Relaxed structures: Y2Pd5Si2

In Y2Pd5Si2, one Si atom in 8 was replaced by Ge, As or Bi. All runs used one cell of 36 atoms, in which the atoms and the lattice relaxed.

Y2Pd5Si2 (P4/mmm), relaxed in HSE12s:
{"group": "P4/mmm", "cell": {"a": 4.14, "c": 8.924}, "sites": [["Pd", "1c", 0.5, 0.5, 0], ["Pd", "4i", 0, 0.5, 0.2316], ["Si", "2h", 0.5, 0.5, 0.3695], ["Y", "1a", 0, 0, 0], ["Y", "1b", 0, 0, 0.5]]}

Ge substituting for Si in Y2Pd5Si2 (P4/mmm), 1 in 8, relaxed in r2SCAN:
{"group": "I4mm", "cell": {"a": 8.287, "c": 17.961}, "sites": [["Ge", "2a", 0, 0, 0.4391], ["Pd", "2a", 0, 0, 0.2492], ["Pd", "2a", 0, 0, 0.7494], ["Pd", "4b", 0, 0.5, 0.2501], ["Pd", "8d", 0, 0.2491, 0.8654], ["Pd", "8d", 0, 0.2503, 0.1341], ["Pd", "8d", 0, 0.2523, 0.3642], ["Pd", "8d", 0, 0.2525, 0.6348], ["Si", "2a", 0, 0, 0.0652], ["Si", "2a", 0, 0, 0.5711], ["Si", "2a", 0, 0, 0.9352], ["Si", "4b", 0, 0.5, 0.064], ["Si", "4b", 0, 0.5, 0.4341], ["Y", "8c", 0.2489, 0.2489, 0], ["Y", "8c", 0.2498, 0.2498, 0.2499]]}

Ge substituting for Si in Y2Pd5Si2 (P4/mmm), 1 in 8, relaxed in PBEsol:
{"group": "I4mm", "cell": {"a": 8.211, "c": 17.877}, "sites": [["Ge", "2a", 0, 0, 0.4388], ["Pd", "2a", 0, 0, 0.2493], ["Pd", "2a", 0, 0, 0.7495], ["Pd", "4b", 0, 0.5, 0.2501], ["Pd", "8d", 0, 0.2492, 0.8649], ["Pd", "8d", 0, 0.2503, 0.1347], ["Pd", "8d", 0, 0.252, 0.3638], ["Pd", "8d", 0, 0.2525, 0.6353], ["Si", "2a", 0, 0, 0.0654], ["Si", "2a", 0, 0, 0.571], ["Si", "2a", 0, 0, 0.935], ["Si", "4b", 0, 0.5, 0.0642], ["Si", "4b", 0, 0.5, 0.4339], ["Y", "8c", 0.2489, 0.2489, 0], ["Y", "8c", 0.2498, 0.2498, 0.2499]]}

Ge substituting for Si in Y2Pd5Si2 (P4/mmm), 1 in 8, relaxed in HSE06:
{"group": "I4mm", "cell": {"a": 8.293, "c": 17.914}, "sites": [["Ge", "2a", 0, 0, 0.4387], ["Pd", "2a", 0, 0, 0.2492], ["Pd", "2a", 0, 0, 0.7494], ["Pd", "4b", 0, 0.5, 0.25], ["Pd", "8d", 0, 0.2491, 0.8655], ["Pd", "8d", 0, 0.2503, 0.1341], ["Pd", "8d", 0, 0.2524, 0.6347], ["Pd", "8d", 0, 0.2525, 0.3643], ["Si", "2a", 0, 0, 0.0653], ["Si", "2a", 0, 0, 0.5711], ["Si", "2a", 0, 0, 0.9351], ["Si", "4b", 0, 0.5, 0.0641], ["Si", "4b", 0, 0.5, 0.4341], ["Y", "8c", 0.2488, 0.2488, 0], ["Y", "8c", 0.2498, 0.2498, 0.25]]}

Ge substituting for Si in Y2Pd5Si2 (P4/mmm), 1 in 8, relaxed in HSE12s:
{"group": "I4mm", "cell": {"a": 8.296, "c": 17.869}, "sites": [["Ge", "2a", 0, 0, 0.4385], ["Pd", "2a", 0, 0, 0.2492], ["Pd", "2a", 0, 0, 0.7493], ["Pd", "4b", 0, 0.5, 0.25], ["Pd", "8d", 0, 0.2491, 0.8656], ["Pd", "8d", 0, 0.2502, 0.134], ["Pd", "8d", 0, 0.2524, 0.6346], ["Pd", "8d", 0, 0.2527, 0.3644], ["Si", "2a", 0, 0, 0.0654], ["Si", "2a", 0, 0, 0.5713], ["Si", "2a", 0, 0, 0.935], ["Si", "4b", 0, 0.5, 0.0643], ["Si", "4b", 0, 0.5, 0.434], ["Y", "8c", 0.2488, 0.2488, 0], ["Y", "8c", 0.2498, 0.2498, 0.25]]}

As substituting for Si in Y2Pd5Si2 (P4/mmm), 1 in 8, relaxed in r2SCAN:
{"group": "I4mm", "cell": {"a": 8.294, "c": 17.944}, "sites": [["As", "2a", 0, 0, 0.4438], ["Pd", "2a", 0, 0, 0.2478], ["Pd", "2a", 0, 0, 0.7489], ["Pd", "4b", 0, 0.5, 0.2508], ["Pd", "8d", 0, 0.2486, 0.8654], ["Pd", "8d", 0, 0.2501, 0.3639], ["Pd", "8d", 0, 0.2511, 0.1337], ["Pd", "8d", 0, 0.2547, 0.635], ["Si", "2a", 0, 0, 0.0659], ["Si", "2a", 0, 0, 0.5758], ["Si", "2a", 0, 0, 0.9354], ["Si", "4b", 0, 0.5, 0.0627], ["Si", "4b", 0, 0.5, 0.4327], ["Y", "8c", 0.2491, 0.2491, 0.9998], ["Y", "8c", 0.2495, 0.2495, 0.2498]]}

As substituting for Si in Y2Pd5Si2 (P4/mmm), 1 in 8, relaxed in PBEsol:
{"group": "I4mm", "cell": {"a": 8.219, "c": 17.847}, "sites": [["As", "2a", 0, 0, 0.4427], ["Pd", "2a", 0, 0, 0.2481], ["Pd", "2a", 0, 0, 0.7491], ["Pd", "4b", 0, 0.5, 0.2507], ["Pd", "8d", 0, 0.2488, 0.8649], ["Pd", "8d", 0, 0.2499, 0.3636], ["Pd", "8d", 0, 0.251, 0.1343], ["Pd", "8d", 0, 0.2542, 0.6354], ["Si", "2a", 0, 0, 0.066], ["Si", "2a", 0, 0, 0.5748], ["Si", "2a", 0, 0, 0.9351], ["Si", "4b", 0, 0.5, 0.0631], ["Si", "4b", 0, 0.5, 0.4328], ["Y", "8c", 0.2492, 0.2492, 0.9998], ["Y", "8c", 0.2496, 0.2496, 0.2498]]}

As substituting for Si in Y2Pd5Si2 (P4/mmm), 1 in 8, relaxed in HSE06:
{"group": "I4mm", "cell": {"a": 8.306, "c": 17.866}, "sites": [["As", "2a", 0, 0, 0.4431], ["Pd", "2a", 0, 0, 0.2478], ["Pd", "2a", 0, 0, 0.7488], ["Pd", "4b", 0, 0.5, 0.2509], ["Pd", "8d", 0, 0.2486, 0.8654], ["Pd", "8d", 0, 0.25, 0.3641], ["Pd", "8d", 0, 0.251, 0.1337], ["Pd", "8d", 0, 0.2545, 0.6349], ["Si", "2a", 0, 0, 0.0661], ["Si", "2a", 0, 0, 0.5757], ["Si", "2a", 0, 0, 0.9352], ["Si", "4b", 0, 0.5, 0.063], ["Si", "4b", 0, 0.5, 0.4324], ["Y", "8c", 0.2491, 0.2491, 0.9997], ["Y", "8c", 0.2495, 0.2495, 0.2498]]}

As substituting for Si in Y2Pd5Si2 (P4/mmm), 1 in 8, relaxed in HSE12s:
{"group": "I4mm", "cell": {"a": 8.313, "c": 17.807}, "sites": [["As", "2a", 0, 0, 0.4432], ["Pd", "2a", 0, 0, 0.2476], ["Pd", "2a", 0, 0, 0.7487], ["Pd", "4b", 0, 0.5, 0.251], ["Pd", "8d", 0, 0.2485, 0.8655], ["Pd", "8d", 0, 0.25, 0.3642], ["Pd", "8d", 0, 0.2511, 0.1335], ["Pd", "8d", 0, 0.2546, 0.6349], ["Si", "2a", 0, 0, 0.0664], ["Si", "2a", 0, 0, 0.5761], ["Si", "2a", 0, 0, 0.935], ["Si", "4b", 0, 0.5, 0.0632], ["Si", "4b", 0, 0.5, 0.4321], ["Y", "8c", 0.2492, 0.2492, 0.9997], ["Y", "8c", 0.2495, 0.2495, 0.2498]]}

Bi substituting for Si in Y2Pd5Si2 (P4/mmm), 1 in 8, relaxed in r2SCAN:
{"group": "I4mm", "cell": {"a": 8.387, "c": 17.964}, "sites": [["Bi", "2a", 0, 0, 0.4477], ["Pd", "2a", 0, 0, 0.2474], ["Pd", "2a", 0, 0, 0.7465], ["Pd", "4b", 0, 0.5, 0.2497], ["Pd", "8d", 0, 0.2469, 0.8646], ["Pd", "8d", 0, 0.2508, 0.1335], ["Pd", "8d", 0, 0.2593, 0.3597], ["Pd", "8d", 0, 0.2635, 0.6361], ["Si", "2a", 0, 0, 0.0666], ["Si", "2a", 0, 0, 0.597], ["Si", "2a", 0, 0, 0.9345], ["Si", "4b", 0, 0.5, 0.0608], ["Si", "4b", 0, 0.5, 0.4309], ["Y", "8c", 0.2414, 0.2414, 0.0011], ["Y", "8c", 0.2493, 0.2493, 0.2493]]}

Bi substituting for Si in Y2Pd5Si2 (P4/mmm), 1 in 8, relaxed in PBEsol:
{"group": "I4mm", "cell": {"a": 8.308, "c": 17.878}, "sites": [["Bi", "2a", 0, 0, 0.4482], ["Pd", "2a", 0, 0, 0.2476], ["Pd", "2a", 0, 0, 0.747], ["Pd", "4b", 0, 0.5, 0.2498], ["Pd", "8d", 0, 0.2471, 0.8639], ["Pd", "8d", 0, 0.2507, 0.134], ["Pd", "8d", 0, 0.2581, 0.3595], ["Pd", "8d", 0, 0.2635, 0.6365], ["Si", "2a", 0, 0, 0.0666], ["Si", "2a", 0, 0, 0.5964], ["Si", "2a", 0, 0, 0.9344], ["Si", "4b", 0, 0.5, 0.0609], ["Si", "4b", 0, 0.5, 0.4307], ["Y", "8c", 0.2414, 0.2414, 0.001], ["Y", "8c", 0.2492, 0.2492, 0.2493]]}

Bi substituting for Si in Y2Pd5Si2 (P4/mmm), 1 in 8, relaxed in HSE06:
{"group": "I4mm", "cell": {"a": 8.398, "c": 17.894}, "sites": [["Bi", "2a", 0, 0, 0.4469], ["Pd", "2a", 0, 0, 0.2475], ["Pd", "2a", 0, 0, 0.7466], ["Pd", "4b", 0, 0.5, 0.2496], ["Pd", "8d", 0, 0.247, 0.8647], ["Pd", "8d", 0, 0.2508, 0.1334], ["Pd", "8d", 0, 0.2595, 0.36], ["Pd", "8d", 0, 0.2624, 0.6359], ["Si", "2a", 0, 0, 0.0669], ["Si", "2a", 0, 0, 0.5958], ["Si", "2a", 0, 0, 0.9344], ["Si", "4b", 0, 0.5, 0.0614], ["Si", "4b", 0, 0.5, 0.431], ["Y", "8c", 0.2417, 0.2417, 0.0011], ["Y", "8c", 0.2493, 0.2493, 0.2494]]}

Bi substituting for Si in Y2Pd5Si2 (P4/mmm), 1 in 8, relaxed in HSE12s:
{"group": "I4mm", "cell": {"a": 8.403, "c": 17.84}, "sites": [["Bi", "2a", 0, 0, 0.4463], ["Pd", "2a", 0, 0, 0.2474], ["Pd", "2a", 0, 0, 0.7464], ["Pd", "4b", 0, 0.5, 0.2496], ["Pd", "8d", 0, 0.2469, 0.8648], ["Pd", "8d", 0, 0.2508, 0.1334], ["Pd", "8d", 0, 0.26, 0.3601], ["Pd", "8d", 0, 0.2622, 0.6358], ["Si", "2a", 0, 0, 0.0671], ["Si", "2a", 0, 0, 0.5959], ["Si", "2a", 0, 0, 0.9342], ["Si", "4b", 0, 0.5, 0.0616], ["Si", "4b", 0, 0.5, 0.4309], ["Y", "8c", 0.2418, 0.2418, 0.0011], ["Y", "8c", 0.2494, 0.2494, 0.2493]]}
